Relaxed structures: AuCuSn2

The outermost plane of Sn on both faces of a (10-10) film of AuCuSn2 was replaced by Ge, In or Sb. The film has 8 atoms in its cell. They relaxed, at the in-plane lattice that an earlier step gave it.

A (10-10) film of AuCuSn2, about 7 Å thick, with Ge for the outermost Sn, relaxed in PBEsol:
8
Lattice="4.2312 0 0 0 5.2333 0 0 0 18.6111" pbc="T T F"
Ge 0 1.389 6.849
Cu 2.116 2.565 7.502
Au 2.116 5.231 7.522
Sn 0 3.802 8.553
Sn 2.116 1.432 10.058
Au 0 0.002 11.089
Cu 0 2.669 11.109
Ge 2.116 3.844 11.762

A (10-10) film of AuCuSn2, about 7 Å thick, with Sb for the outermost Sn, relaxed in PBEsol:
8
Lattice="4.2312 0 0 0 5.2333 0 0 0 18.6111" pbc="T T F"
Sb 0 1.371 6.329
Cu 2.116 2.496 7.545
Au 2.116 5.153 7.461
Sn 0 3.736 8.463
Sn 2.116 1.497 10.148
Cu 0 2.738 11.066
Au 0 0.08 11.15
Sb 2.116 3.862 12.282
